Relaxed structures: Ta2O5

In Ta2O5, one Ta atom in 8 was replaced by Ti, Hf or W. All runs used one cell of 28 atoms, in which the atoms and the lattice relaxed.

Ti substituting for Ta in Ta2O5 (Pbam), 1 in 8, spin-polarized, relaxed in PBEsol (VASP):
28
Lattice="-5.8227 -0.0184 -3.6223 5.8227 0.0184 -3.6223 -0.0376 -12.0041 0" pbc="T T T"
Ta -0.75 -10.272 -5.433
O 0.74 -9.227 -5.433
O -2.177 -8.83 -5.433
Ta 2.135 -7.742 -5.433
O -2.857 -6.018 -5.433
O 2.86 -5.99 -5.433
Ta -2.128 -4.198 -5.433
O 2.126 -3.175 -5.433
O -0.738 -2.808 -5.433
Ti 0.719 -1.804 -5.433
O 0.016 -0.029 -5.433
O -1.332 -10.568 -3.62
O 4.491 -10.55 -3.624
O -4.268 -7.507 -3.627
O 1.555 -7.489 -3.617
O -1.616 -4.527 -3.612
O 4.206 -4.509 -3.633
O -4.585 -1.477 -3.604
O 1.238 -1.459 -3.641
O -0.01 -11.986 -1.811
Ta -0.76 -10.219 -1.811
O 0.732 -9.193 -1.811
O -2.174 -8.794 -1.811
Ta 2.179 -7.718 -1.811
Ta -2.211 -4.233 -1.811
O 2.161 -3.169 -1.811
O -0.796 -2.787 -1.811
Ta 0.718 -1.781 -1.811

W substituting for Ta in Ta2O5 (Pbam), 1 in 8, spin-polarized, relaxed in PBEsol (VASP):
28
Lattice="-5.6928 -0.0153 -3.5767 5.6928 0.0153 -3.5767 -0.0321 -11.9428 0" pbc="T T T"
Ta -0.916 -10.255 -5.365
O 0.543 -9.156 -5.365
O -2.313 -8.776 -5.365
Ta 1.922 -7.658 -5.365
O 2.828 -5.95 -5.365
Ta -1.975 -4.323 -5.365
O 2.267 -3.151 -5.365
O -0.53 -2.784 -5.365
W 0.872 -1.702 -5.365
O 0.003 -0.038 -5.365
O -1.535 -10.601 -3.577
O 4.158 -10.585 -3.577
O -4.392 -7.335 -3.577
O 1.301 -7.32 -3.576
O -1.318 -4.577 -3.577
O 4.374 -4.561 -3.576
O 1.476 -1.396 -3.615
O -4.217 -1.411 -3.538
O 0.019 -11.922 -1.788
Ta -0.917 -10.252 -1.788
O 0.531 -9.135 -1.788
O -2.32 -8.771 -1.788
Ta 1.914 -7.679 -1.788
O 2.807 -5.957 -1.788
Ta -1.975 -4.278 -1.788
O 2.323 -3.139 -1.788
O -0.571 -2.774 -1.788
Ta 0.888 -1.697 -1.788
